Computed properties of RhInO4 (P21/c)

This crystal was derived from IrInO4 (P21/c) by replacing Ir by Rh.

Our DFT code relaxed the cell in r2SCAN, with our DFT code's soft PAW datasets, plane waves to 500 eV, Gaussian smearing of 0.1 eV. A copy was also relaxed with PBEsol (our DFT code), the machine-learned potential SevenNet-l3i5 and the hybrid HISS (our DFT code).

Computing times, on virtual CPUs of a shared AMD EPYC server
Method | k-points | One run
r2SCAN (our DFT code) | 6×7×6 | 96 s on 1 CPU
PBEsol (our DFT code) | 6×7×6 | 48 s on 1 CPU
rMS-RPBEl (VASP) | 6×7×6 | not given
r2SCAN (our DFT code, second run) | 6×7×6 | 37 s on 1 CPU
HISS (our DFT code) | 6×7×6 | 68 s on 6 CPUs
HSE06 (our DFT code) | 6×7×6 | 60 s on 6 CPUs
SevenNet-l3i5 | n/a | under 1 s on 1 CPU
PBEsol+DMFT (w2dynamics) | 8×6×6 | not given
One run is the wall time to compute the 12-atom cell from scratch, at fixed geometry with those k-points, plus any analysis of its bands, orbitals and charges, which differs between methods. DMFT's k-points and times are for primitive cells, which can have fewer atoms, and one run covers its bands and all the iterations of its loop.

HISS is a doubly range-separated hybrid on PBE, with exact exchange only at middle range. The density of states is a broadened average over interpolated bands, and can be 20% or more from the value at the Fermi level itself.

The crystal is monoclinic (P21/c). Its primitive cell in extended XYZ format, in Å:
12
Lattice="5.6576 0 -0.0225 0 4.725 0 -1.752 0 5.2104" pbc="T T T"
O 0.28 0.74 1.956
O 3.626 3.985 3.232
O 4.502 3.102 0.626
O -0.596 1.623 4.562
O 0.943 3.335 3.479
O 2.962 1.39 1.709
O 2.086 0.972 4.314
O 1.819 3.753 0.874
In 0 0 0
In -0.876 2.362 2.605
Rh 1.953 0 2.594
Rh 2.829 2.362 -0.011

Property | r2SCAN | PBEsol | SevenNet-l3i5 | HISS
Formation energy (eV/atom) | −1.102 | −1.017 | n/a | n/a
Volume per atom (Å³) | 11.59 | 11.53 | 11.89 | 11.25
Bulk modulus (GPa) | n/a | 171 | 108 | 212
Density of states within 0.4 eV of E_F (states/eV per atom) | 0.63 | 0.65 | n/a | n/a
Shear modulus (GPa) | n/a | 72 | 51 | 92
Debye temperature from elasticity (K) | n/a | 481 | 405 | 543
Highest phonon at Γ (cm⁻¹) | 692 | 687 | 621 | 800

It has no band gap in r2SCAN, and the states at the Fermi level are mainly O p and Rh d. Dynamical mean-field theory (PBEsol+DMFT in w2dynamics; U = 4.5 eV and J = 0.67 eV on Rh d; a static U of 8 eV on O p) describes the paramagnet at 600 K. Such results depend on U and J, and some true Mott insulators stay metals. The paramagnet is a Fermi liquid. It has a mass enhancement of 1.4 and no large unscreened d moment.

At 0 K, r2SCAN finds no imaginary vibration at the zone centre.